Relaxed structures: Mg4CdTe5

In Mg4CdTe5, every Mg atom was replaced by Be, Sn or Pb. Each began in the structure of Mg4CdTe5, and the atoms and the lattice relaxed within its symmetry.

Mg4CdTe5 (P3m1), relaxed in r2SCAN (VASP):
{"group": "P3m1", "cell": {"a": 4.586, "c": 37.389}, "sites": [["Cd", "1b", "1/3", "2/3", 0.4975], ["Cd", "1b", "1/3", "2/3", 0.6993], ["Mg", "1a", 0, 0, 0.1985], ["Mg", "1a", 0, 0, 0.3974], ["Mg", "1a", 0, 0, 0.5994], ["Mg", "1a", 0, 0, 0.8011], ["Mg", "1a", 0, 0, 0.9998], ["Mg", "1b", "1/3", "2/3", 0.0991], ["Mg", "1b", "1/3", "2/3", 0.298], ["Mg", "1b", "1/3", "2/3", 0.9004], ["Te", "1a", 0, 0, 0.1236], ["Te", "1a", 0, 0, 0.3224], ["Te", "1a", 0, 0, 0.5243], ["Te", "1a", 0, 0, 0.7261], ["Te", "1a", 0, 0, 0.9248], ["Te", "1b", "1/3", "2/3", 0.0242], ["Te", "1b", "1/3", "2/3", 0.223], ["Te", "1b", "1/3", "2/3", 0.4215], ["Te", "1b", "1/3", "2/3", 0.6233], ["Te", "1b", "1/3", "2/3", 0.8254]]}

Mg4CdTe5 (P3m1), relaxed in PBEsol (VASP):
{"group": "P3m1", "cell": {"a": 4.568, "c": 37.168}, "sites": [["Cd", "1b", "1/3", "2/3", 0.4979], ["Cd", "1b", "1/3", "2/3", 0.6991], ["Mg", "1a", 0, 0, 0.1988], ["Mg", "1a", 0, 0, 0.3981], ["Mg", "1a", 0, 0, 0.5994], ["Mg", "1a", 0, 0, 0.8005], ["Mg", "1a", 0, 0, 0.9996], ["Mg", "1b", "1/3", "2/3", 0.0992], ["Mg", "1b", "1/3", "2/3", 0.2984], ["Mg", "1b", "1/3", "2/3", 0.9], ["Te", "1a", 0, 0, 0.1237], ["Te", "1a", 0, 0, 0.3229], ["Te", "1a", 0, 0, 0.524], ["Te", "1a", 0, 0, 0.7252], ["Te", "1a", 0, 0, 0.9245], ["Te", "1b", "1/3", "2/3", 0.0241], ["Te", "1b", "1/3", "2/3", 0.2233], ["Te", "1b", "1/3", "2/3", 0.4222], ["Te", "1b", "1/3", "2/3", 0.6234], ["Te", "1b", "1/3", "2/3", 0.8248]]}

Be4CdTe5 (P3m1), relaxed in PBEsol (VASP):
{"group": "P3m1", "cell": {"a": 4.056, "c": 34.059}, "sites": [["Be", "1a", 0, 0, 0.0038], ["Be", "1a", 0, 0, 0.1937], ["Be", "1a", 0, 0, 0.3837], ["Be", "1a", 0, 0, 0.5994], ["Be", "1a", 0, 0, 0.8143], ["Be", "1b", "1/3", "2/3", 0.0987], ["Be", "1b", "1/3", "2/3", 0.2886], ["Be", "1b", "1/3", "2/3", 0.9088], ["Cd", "1b", "1/3", "2/3", 0.4876], ["Cd", "1b", "1/3", "2/3", 0.7028], ["Te", "1a", 0, 0, 0.1221], ["Te", "1a", 0, 0, 0.312], ["Te", "1a", 0, 0, 0.5284], ["Te", "1a", 0, 0, 0.7435], ["Te", "1a", 0, 0, 0.9322], ["Te", "1b", "1/3", "2/3", 0.0271], ["Te", "1b", "1/3", "2/3", 0.217], ["Te", "1b", "1/3", "2/3", 0.4065], ["Te", "1b", "1/3", "2/3", 0.6217], ["Te", "1b", "1/3", "2/3", 0.8372]]}

Sn4CdTe5 (P-6m2), unstable to distortion according to a learned potential, relaxed in PBEsol (VASP):
{"group": "P-6m2", "cell": {"a": 5.279, "c": 31.259}, "sites": [["Cd", "2g", 0, 0, 0.4031], ["Sn", "1a", 0, 0, 0], ["Sn", "1f", "2/3", "1/3", 0.5], ["Sn", "2g", 0, 0, 0.2025], ["Sn", "2i", "2/3", "1/3", 0.1016], ["Sn", "2i", "2/3", "1/3", 0.3042], ["Te", "1b", 0, 0, 0.5], ["Te", "1e", "2/3", "1/3", 0], ["Te", "2g", 0, 0, 0.1014], ["Te", "2g", 0, 0, 0.306], ["Te", "2i", "2/3", "1/3", 0.203], ["Te", "2i", "2/3", "1/3", 0.4022]]}

Pb4CdTe5 (P-6m2), unstable to distortion according to a learned potential, relaxed in PBEsol (VASP):
{"group": "P-6m2", "cell": {"a": 5.372, "c": 31.824}, "sites": [["Cd", "2g", 0, 0, 0.404], ["Pb", "1a", 0, 0, 0], ["Pb", "1f", "2/3", "1/3", 0.5], ["Pb", "2g", 0, 0, 0.204], ["Pb", "2i", "2/3", "1/3", 0.1017], ["Pb", "2i", "2/3", "1/3", 0.3044], ["Te", "1b", 0, 0, 0.5], ["Te", "1e", "2/3", "1/3", 0], ["Te", "2g", 0, 0, 0.1021], ["Te", "2g", 0, 0, 0.3087], ["Te", "2i", "2/3", "1/3", 0.203], ["Te", "2i", "2/3", "1/3", 0.4023]]}
